Relaxed structures: Hf4ZrS10

A uniaxial stress strained a sheet of Hf4ZrS10 in its plane, at right angles to a shortest lattice vector. Positive strain is tensile. The atoms and the rest of the lattice relaxed, so that the only stress is the imposed one.

A sheet of Hf4ZrS10, relaxed in LDA (GPAW):
15
Lattice="15.4608 -1.7869 0 0 3.5737 0 0 0 15.9224" pbc="T T F"
S 4.128 0 6.529
S 10.297 0 6.519
S 1.053 1.787 6.521
S 7.212 1.787 6.524
S 13.382 1.787 6.517
Zr 0 0 7.961
Hf 6.188 0 7.964
Hf 12.358 0 7.954
Hf 3.102 1.787 7.969
Hf 9.273 1.787 7.958
S 2.078 0 9.406
S 8.249 0 9.398
S 14.407 0 9.401
S 5.164 1.787 9.403
S 11.333 1.787 9.393

A sheet of Hf4ZrS10, +1% uniaxial strain in its plane, at right angles to a shortest lattice vector, relaxed in LDA (GPAW):
15
Lattice="15.6152 -1.7838 0 0 3.5676 0 0 0 15.9224" pbc="T T F"
S 4.175 0 6.536
S 10.406 0 6.526
S 1.07 1.784 6.529
S 7.29 1.784 6.531
S 13.521 1.784 6.524
Zr 0 0 7.961
Hf 6.25 0 7.964
Hf 12.482 0 7.953
Hf 3.134 1.784 7.969
Hf 9.365 1.784 7.958
S 2.094 0 9.399
S 8.325 0 9.391
S 14.545 0 9.394
S 5.21 1.784 9.396
S 11.44 1.784 9.386

A sheet of Hf4ZrS10, +2% uniaxial strain in its plane, at right angles to a shortest lattice vector, relaxed in LDA (GPAW):
15
Lattice="15.7698 -1.781 0 0 3.562 0 0 0 15.9224" pbc="T T F"
S 4.222 0 6.543
S 10.513 0 6.534
S 1.086 1.781 6.536
S 7.368 1.781 6.538
S 13.66 1.781 6.531
Zr 0 0 7.961
Hf 6.312 0 7.964
Hf 12.605 0 7.953
Hf 3.165 1.781 7.969
Hf 9.458 1.781 7.959
S 2.11 0 9.392
S 8.402 0 9.384
S 14.683 0 9.386
S 5.256 1.781 9.389
S 11.548 1.781 9.379

A sheet of Hf4ZrS10, +3% uniaxial strain in its plane, at right angles to a shortest lattice vector, relaxed in LDA (GPAW):
15
Lattice="15.9245 -1.7784 0 0 3.5569 0 0 0 15.9224" pbc="T T F"
S 10.621 0 6.541
S 1.102 1.778 6.544
S 7.445 1.778 6.545
S 13.798 1.778 6.538
S 4.268 0 6.551
Zr 0 0 7.961
Hf 6.374 0 7.963
Hf 12.728 0 7.953
Hf 3.197 1.778 7.969
Hf 9.551 1.778 7.959
S 2.126 0 9.385
S 8.48 0 9.377
S 14.822 0 9.378
S 5.304 1.778 9.382
S 11.656 1.778 9.372
